Tetragonal YInGa4Sc2N8 from first principles

YInGa4Sc2N8 was modelled from InGa2AlN4 (P-42m; itself made from Ga3AlN4 by substitution) by replacing Al by Sc, then replacing 50% of the In by Y in an ordered pattern.

Method
Structure relaxed by PBEsol in the program VASP. Relaxed separately: the machine-learned potential MACE-MPA-0.

Computing times, on virtual CPUs of a shared server
Method | k-points | One run
PBEsol (VASP) | 5×5×5 | 2.9 min on 4 CPUs
MACE-MPA-0 | n/a | under 1 s on 1 CPU
One run is the wall time to compute the 16-atom cell from scratch, at fixed geometry with those k-points, plus any analysis of its bands, orbitals and charges, which differs between methods.

Structure
The crystal is tetragonal (I-4m2). Its primitive cell in extended XYZ format, in Å:
16
Lattice="-4.7217 0 -4.7217 -4.7217 0 4.7217 4.7217 4.7807 0" pbc="T T T"
N -1.127 1.317 1.127
N -5.875 1.314 1.154
N -3.595 1.317 3.595
N -3.568 1.314 -1.154
N -1.154 3.467 3.568
N -1.127 3.464 -1.127
N -3.568 3.467 1.154
N 1.127 3.464 1.127
Sc 0 0.007 0
Sc 0 4.774 0
Ga 2.341 2.39 0
Ga -2.341 2.39 0
Ga 0 2.39 -2.341
Ga 0 2.39 2.341
Y -2.361 0 2.361
In -2.361 0 -2.361

Y has 4 N at 2.19 Å; Sc has 4 N at 2.06 to 2.10 Å; In has 4 N at 2.15 Å.

Stability
At 0 K, MACE-MPA-0 finds no imaginary vibration at the zone centre.

Properties
Property | PBEsol | MACE-MPA-0
Band gap (eV) | 1.46 | n/a
Formation energy (eV/atom) | −0.834 | −0.747
Volume per atom (Å³) | 13.32 | 13.79
Bulk modulus (GPa) | n/a | 111
Harmonic-mean electron mass (m_e) | 0.232 | n/a
Harmonic-mean hole mass (m_e) | 1.47 | n/a

In PBEsol the gap is indirect; the valence edge is mainly N p.